In5P2N2Sb (Cm)

This crystal was built from In5P2As2Sb (Cm; itself made from InAs by substitution) by replacing As by N.

Method
Structure relaxed by r2SCAN in our DFT code. Relaxed separately: PBEsol (our DFT code) and the machine-learned potential PET-OMat-S.

Computing times, on virtual CPUs of a shared AMD EPYC server
Method | k-points | One run
r2SCAN (our DFT code) | 8×8×8 | 2.9 min on 2 CPUs
r2SCAN (VASP) | 8×8×8 | not given
PBEsol (our DFT code) | 8×8×8 | 3.3 min on 1 CPU
r2SCAN+SOC (our DFT code) | 8×8×8 | 2 min on 6 CPUs
mTASK (VASP) | 8×8×8 | not given
HISS (our DFT code) | 4×4×4 | 94 s on 2 CPUs
HSE06 (our DFT code) | 8×8×8 | 90 s on 16 CPUs
PET-OMat-S | n/a | under 1 s on 1 CPU
One run is the wall time to compute the 10-atom cell from scratch, at fixed geometry with those k-points, plus any analysis of its bands, orbitals and charges, which differs between methods.

The formation energy's elemental references include orthorhombic P. The density of states is a broadened average over interpolated bands, and can be 20% or more from the value at the Fermi level itself.

Structure
The crystal is monoclinic, Cm (No. 8), with a = 13.130 Å, b = 3.984 Å, c = 9.929 Å, β = 119.8°. Its sites are P 2a (0.4204, 0, 0.630), 2a (0.7826, 0, 0.173); N 2a (0.9814, 0, 0.974), 2a (0.2102, 0, 0.825); In 2a (0.3917, 0, 0.868), 2a (0.6362, 0, 0.711), 2a (0.8276, 0, 0.454), 2a (0.9828, 0, 0.193), 2a (0.1642, 0, 0.015); Sb 2a (0.6029, 0, 0.407).

Properties
Formation energy (eV/atom): r2SCAN gives −0.062, PBEsol gives 0.053, PET-OMat-S gives 0.041
Volume per atom (Å³): r2SCAN gives 22.54, PBEsol gives 22.25, PET-OMat-S gives 23.18
Bulk modulus (GPa): PET-OMat-S gives 67
Density of states within 0.4 eV of E_F (states/eV per atom): r2SCAN gives 0.10, PBEsol gives 0.13

It has no band gap in r2SCAN. It has none in HSE06 either.

Stability
At 0 K, PET-OMat-S finds no imaginary vibration in a supercell of 80 atoms.